BaNiLiGa (R3m)

BaNiLiGa was derived from SrNiCuGa (R3m) by replacing Cu by Li, then replacing Sr by Ba.

We optimised the atoms and lattice with plane-wave r2SCAN in our DFT code, keeping the symmetry. For comparison we relaxed it with the hybrid HSE06 (our DFT code), PBEsol (our DFT code) and the machine-learned potential PET-OMat-S.

Computing times, on virtual CPUs of a shared Intel Xeon server
Method | k-points | One run
r2SCAN (our DFT code) | 9×9×9 | 1.8 min on 1 CPU
r2SCAN (GPAW) | 9×9×9 | not given
PBEsol (our DFT code) | 9×9×9 | 69 s on 1 CPU
rSCAN (GPAW) | 9×9×9 | not given
M11-L (VASP) | 9×9×9 | not given
HSE06 (our DFT code) | 7×7×7 | 2.1 min on 2 CPUs
PET-OMat-S | n/a | under 1 s on 1 CPU
PBEsol+DMFT (w2dynamics) | 10×10×10 | not given
One run is the wall time to compute the 4-atom cell from scratch, at fixed geometry with those k-points, plus any analysis of its bands, orbitals and charges, which differs between methods. DMFT's k-points and times are for primitive cells, which can have fewer atoms, and one run covers its bands and all the iterations of its loop.

The properties listed below are for a state with no moment on Ni. The Fermi velocity is from interpolated bands, which at times puts it 10 to 20% too low. HSE06 tends to make a metal's bands too wide and its moments too large, so a GGA is often nearer to measurement. The density of states is a broadened average over interpolated bands, and can be 20% or more from the value at the Fermi level itself.

Property | r2SCAN | HSE06 | PBEsol | PET-OMat-S
Formation energy (eV/atom) | −0.233 | −0.230 | −0.231 | −0.245
Volume per atom (Å³) | 22.65 | 22.84 | 21.76 | 23.07
Bulk modulus (GPa) | n/a | n/a | 41 | 36
Density of states at E_F (states/eV per atom) | 0.77 | 0.62 | 0.79 | n/a
Shear modulus (GPa) | n/a | n/a | 14 | 10
Debye temperature from elasticity (K) | n/a | n/a | 196 | 170
Highest phonon at Γ (cm⁻¹) | 403 | 394 | 401 | 393
Mean Fermi velocity (10⁵ m/s) | 3.0 | 4.0 | 2.9 | n/a

It has no band gap in r2SCAN. It has none in HSE06 either. Dynamical mean-field theory (PBEsol+DMFT in w2dynamics; U = 8.5 eV and J = 0.93 eV on Ni d) describes the paramagnet at 600 K. Such results depend on U and J. The paramagnet is a Fermi liquid. It has a mass enhancement of 1.2 and no large unscreened d moment.

At 0 K, r2SCAN finds no imaginary vibration at the zone centre.

data_BaNiLiGa
_symmetry_space_group_name_H-M 'R3m'
_symmetry_Int_Tables_number 160
_cell_length_a 4.325
_cell_length_b 4.325
_cell_length_c 16.779
_cell_angle_alpha 90
_cell_angle_beta 90
_cell_angle_gamma 120
loop_
_atom_site_label
_atom_site_fract_x
_atom_site_fract_y
_atom_site_fract_z
Ni1 0 0 0.1872
Li1 0 0 0.812
Ga1 0 0 0.5133
Ba1 0 0 0.9944